Relaxed structures: CePd2Si2

The outermost plane of Ce on both faces of a (100) film of CePd2Si2 was replaced by Ca, Sr or La. The film has 20 atoms in its cell. They relaxed, at the in-plane lattice that an earlier step gave it.

A (100) film of CePd2Si2, about 8 Å thick, spin-polarized, relaxed in PBEsol:
20
Lattice="9.9864 0 0 0 4.1333 0 0 0 19.1962" pbc="T T F"
Si 1.228 2.067 6.42
Si 8.758 2.067 6.42
Ce 4.993 2.067 6.6
Pd 2.39 0 6.675
Pd 7.596 0 6.675
Ce 0 0 8.494
Si 3.834 0 8.585
Si 6.152 0 8.585
Pd 2.503 2.067 8.571
Pd 7.483 2.067 8.571
Pd 2.49 0 10.626
Pd 7.496 0 10.626
Si 1.159 2.067 10.611
Si 8.827 2.067 10.611
Ce 4.993 2.067 10.702
Pd 2.603 2.067 12.521
Pd 7.384 2.067 12.521
Ce 0 0 12.596
Si 3.765 0 12.776
Si 6.221 0 12.776

A (100) film of CePd2Si2, about 8 Å thick, with Ca for the outermost Ce, spin-polarized, relaxed in PBEsol:
20
Lattice="9.9864 0 0 0 4.1333 0 0 0 19.3548" pbc="T T F"
Si 1.226 2.067 6.533
Si 8.761 2.067 6.533
Ca 4.993 2.067 6.672
Pd 2.369 0 6.778
Pd 7.617 0 6.778
Ce 0 0 8.573
Si 3.828 0 8.686
Si 6.159 0 8.686
Pd 2.537 2.067 8.653
Pd 7.449 2.067 8.653
Pd 2.456 0 10.702
Pd 7.53 0 10.702
Si 1.166 2.067 10.669
Si 8.821 2.067 10.669
Ce 4.993 2.067 10.782
Pd 2.624 2.067 12.576
Pd 7.363 2.067 12.576
Ca 0 0 12.682
Si 3.768 0 12.822
Si 6.219 0 12.822

A (100) film of CePd2Si2, about 8 Å thick, with Sr for the outermost Ce, spin-polarized, relaxed in PBEsol:
20
Lattice="9.9864 0 0 0 4.1333 0 0 0 19.3548" pbc="T T F"
Sr 4.993 2.067 6.402
Si 1.22 2.067 6.52
Si 8.766 2.067 6.52
Pd 2.352 0 6.78
Pd 7.634 0 6.78
Ce 0 0 8.593
Si 3.827 0 8.677
Si 6.16 0 8.677
Pd 2.528 2.067 8.655
Pd 7.459 2.067 8.655
Pd 2.465 0 10.699
Pd 7.521 0 10.699
Si 1.167 2.067 10.678
Si 8.82 2.067 10.678
Ce 4.993 2.067 10.762
Pd 2.641 2.067 12.574
Pd 7.345 2.067 12.574
Si 3.773 0 12.835
Si 6.213 0 12.835
Sr 0 0 12.953

A (100) film of CePd2Si2, about 8 Å thick, with La for the outermost Ce, spin-polarized, relaxed in PBEsol:
20
Lattice="9.9864 0 0 0 4.1333 0 0 0 19.3548" pbc="T T F"
Si 1.223 2.067 6.497
Si 8.763 2.067 6.497
La 4.993 2.067 6.573
Pd 2.375 0 6.755
Pd 7.612 0 6.755
Ce 0 0 8.593
Si 3.832 0 8.662
Si 6.154 0 8.662
Pd 2.504 2.067 8.651
Pd 7.483 2.067 8.651
Pd 2.49 0 10.704
Pd 7.497 0 10.704
Si 1.161 2.067 10.693
Si 8.825 2.067 10.693
Ce 4.993 2.067 10.762
Pd 2.618 2.067 12.6
Pd 7.368 2.067 12.6
La 0 0 12.782
Si 3.77 0 12.858
Si 6.216 0 12.858
